Relaxed structures: RbCd4P2Bi

In RbCd4P2Bi, every Cd atom was replaced by Mg, Zn or Hg. Each began in the structure of RbCd4P2Bi, and the atoms and the lattice relaxed within its symmetry.

RbCd4P2Bi (R-3m), relaxed in SOGGA (VASP):
{"group": "R-3m", "cell": {"a": 4.418, "c": 38.205}, "sites": [["Bi", "3b", 0, 0, 0.5], ["Cd", "6c", 0, 0, 0.2055], ["Cd", "6c", 0, 0, 0.4069], ["P", "6c", 0, 0, 0.2723], ["Rb", "3a", 0, 0, 0]]}

RbMg4P2Bi (R-3m), relaxed in PBEsol (our DFT code):
{"group": "R-3m", "cell": {"a": 4.449, "c": 37.254}, "sites": [["Bi", "3b", 0, 0, 0.5], ["Mg", "6c", 0, 0, 0.2022], ["Mg", "6c", 0, 0, 0.4096], ["P", "6c", 0, 0, 0.2689], ["Rb", "3a", 0, 0, 0]]}

RbMg4P2Bi (R-3m), relaxed in SOGGA (VASP):
{"group": "R-3m", "cell": {"a": 4.438, "c": 37.124}, "sites": [["Bi", "3b", 0, 0, 0.5], ["Mg", "6c", 0, 0, 0.2023], ["Mg", "6c", 0, 0, 0.4098], ["P", "6c", 0, 0, 0.2692], ["Rb", "3a", 0, 0, 0]]}

RbMg4P2Bi (R-3m), relaxed in HSE06 (our DFT code):
{"group": "R-3m", "cell": {"a": 4.458, "c": 37.667}, "sites": [["Bi", "3b", 0, 0, 0.5], ["Mg", "6c", 0, 0, 0.2018], ["Mg", "6c", 0, 0, 0.4101], ["P", "6c", 0, 0, 0.2677], ["Rb", "3a", 0, 0, 0]]}

RbZn4P2Bi (R-3m), relaxed in PBEsol (our DFT code):
{"group": "R-3m", "cell": {"a": 4.108, "c": 37.534}, "sites": [["Bi", "3b", 0, 0, 0.5], ["P", "6c", 0, 0, 0.2675], ["Rb", "3a", 0, 0, 0], ["Zn", "6c", 0, 0, 0.2051], ["Zn", "6c", 0, 0, 0.4089]]}

RbZn4P2Bi (R-3m), relaxed in SOGGA (VASP):
{"group": "R-3m", "cell": {"a": 4.091, "c": 37.25}, "sites": [["Bi", "3b", 0, 0, 0.5], ["P", "6c", 0, 0, 0.2677], ["Rb", "3a", 0, 0, 0], ["Zn", "6c", 0, 0, 0.2052], ["Zn", "6c", 0, 0, 0.41]]}

RbZn4P2Bi (R-3m), relaxed in HSE06 (our DFT code):
{"group": "R-3m", "cell": {"a": 4.197, "c": 37.523}, "sites": [["Bi", "3b", 0, 0, 0.5], ["P", "6c", 0, 0, 0.2664], ["Rb", "3a", 0, 0, 0], ["Zn", "6c", 0, 0, 0.2032], ["Zn", "6c", 0, 0, 0.4093]]}

RbHg4P2Bi (R-3m), relaxed in PBEsol (our DFT code):
{"group": "R-3m", "cell": {"a": 4.384, "c": 40.308}, "sites": [["Bi", "3b", 0, 0, 0.5], ["Hg", "6c", 0, 0, 0.2074], ["Hg", "6c", 0, 0, 0.3993], ["P", "6c", 0, 0, 0.2718], ["Rb", "3a", 0, 0, 0]]}

RbHg4P2Bi (R-3m), relaxed in SOGGA (VASP):
{"group": "R-3m", "cell": {"a": 4.367, "c": 40.012}, "sites": [["Bi", "3b", 0, 0, 0.5], ["Hg", "6c", 0, 0, 0.2076], ["Hg", "6c", 0, 0, 0.4002], ["P", "6c", 0, 0, 0.2722], ["Rb", "3a", 0, 0, 0]]}

RbHg4P2Bi (R-3m), relaxed in HSE06 (our DFT code):
{"group": "R-3m", "cell": {"a": 4.427, "c": 41.057}, "sites": [["Bi", "3b", 0, 0, 0.5], ["Hg", "6c", 0, 0, 0.207], ["Hg", "6c", 0, 0, 0.3991], ["P", "6c", 0, 0, 0.271], ["Rb", "3a", 0, 0, 0]]}

RbZn4P2Bi (R-3m), held on the lattice of RbCd4P2Bi, relaxed in r2SCAN (our DFT code):
{"group": "R-3m", "cell": {"a": 4.499, "c": 38.657}, "sites": [["Bi", "3b", 0, 0, 0.5], ["P", "6c", 0, 0, 0.2622], ["Rb", "3a", 0, 0, 0], ["Zn", "6c", 0, 0, 0.2008], ["Zn", "6c", 0, 0, 0.4121]]}

RbZn4P2Bi (R-3m), held on the lattice of RbCd4P2Bi, relaxed in PBEsol (our DFT code):
{"group": "R-3m", "cell": {"a": 4.433, "c": 38.532}, "sites": [["Bi", "3b", 0, 0, 0.5], ["P", "6c", 0, 0, 0.263], ["Rb", "3a", 0, 0, 0], ["Zn", "6c", 0, 0, 0.2016], ["Zn", "6c", 0, 0, 0.4116]]}

RbZn4P2Bi (R-3m), held on the lattice of RbCd4P2Bi, relaxed in SOGGA (VASP):
{"group": "R-3m", "cell": {"a": 4.419, "c": 38.207}, "sites": [["Bi", "3b", 0, 0, 0.5], ["P", "6c", 0, 0, 0.2631], ["Rb", "3a", 0, 0, 0], ["Zn", "6c", 0, 0, 0.2015], ["Zn", "6c", 0, 0, 0.4127]]}

RbZn4P2Bi (R-3m), held on the lattice of RbCd4P2Bi, relaxed in HSE06 (our DFT code):
{"group": "R-3m", "cell": {"a": 4.509, "c": 38.728}, "sites": [["Bi", "3b", 0, 0, 0.5], ["P", "6c", 0, 0, 0.2622], ["Rb", "3a", 0, 0, 0], ["Zn", "6c", 0, 0, 0.2005], ["Zn", "6c", 0, 0, 0.4126]]}
